Relaxed structures: MoCoNiSi3

Films of MoCoNiSi3 with (11-20) faces were cut to different thicknesses. Each has the bulk's composition, and bare surfaces. Indices refer to the conventional cell of the ordered crystal (R3m). The in-plane lattice was held at the bulk's, and all atoms relaxed.

The (11-20) surface of MoCoNiSi3 (R3m), 3.8 Å film, relaxed in PBEsol (VASP):
12
Lattice="6.8625 0 0 -2.0704 6.1918 0 0 0 14.8847" pbc="T T F"
Si 3.237 1.921 6.268
Si 2.169 4.215 6.316
Si -1.475 5.462 6.5
Ni -0.102 3.676 6.61
Co 0.748 5.953 6.732
Mo 5.333 0.443 7.153
Mo 4.298 3.539 7.732
Co 1.783 2.857 8.153
Ni 0.933 0.58 8.275
Si -0.44 2.366 8.385
Si 3.204 1.119 8.568
Si 2.202 5.017 8.617

The (11-20) surface of MoCoNiSi3 (R3m), 5.7 Å film, relaxed in PBEsol (VASP):
18
Lattice="6.8625 0 0 -2.0704 6.1918 0 0 0 16.7693" pbc="T T F"
Mo 5.75 0.69 6.38
Si -0.939 5.514 6.445
Ni -0.999 3.08 6.554
Si 1.115 3.919 6.592
Co 1.334 6.158 6.594
Si 3.665 2.194 6.687
Ni -0.016 0.093 8.385
Si 2.243 0.731 8.385
Si 0.143 2.352 8.385
Co 2.399 3.105 8.385
Mo 4.667 3.938 8.385
Si 2.514 5.492 8.385
Si 3.665 2.194 10.082
Ni -0.999 3.08 10.215
Si 1.115 3.919 10.177
Co 1.334 6.158 10.175
Si -0.939 5.514 10.324
Mo 5.75 0.69 10.389

The (11-20) surface of MoCoNiSi3 (R3m), 7.5 Å film, relaxed in PBEsol (VASP):
24
Lattice="6.8625 0 0 -2.0704 6.1918 0 0 0 18.654" pbc="T T F"
Mo 5.734 0.666 6.435
Ni -1.004 3.066 6.5
Si 1.111 3.907 6.542
Si -0.948 5.519 6.461
Si 3.641 2.187 6.647
Co 1.33 6.143 6.6
Si 0.146 2.356 8.335
Mo 4.677 3.904 8.319
Si 2.296 0.765 8.402
Co 2.383 3.112 8.351
Si 2.488 5.463 8.392
Ni 0.037 0.063 8.454
Ni -0.998 3.159 10.2
Co 3.418 0.016 10.303
Mo 5.712 0.808 10.335
Si 3.523 2.367 10.262
Si 1.261 3.861 10.252
Si -0.889 5.452 10.319
Si 2.606 5.283 12.007
Si 2.146 0.812 12.112
Co 2.365 3.047 12.054
Si 0.087 2.423 12.193
Mo 4.698 3.762 12.219
Ni -2.04 6.162 12.154
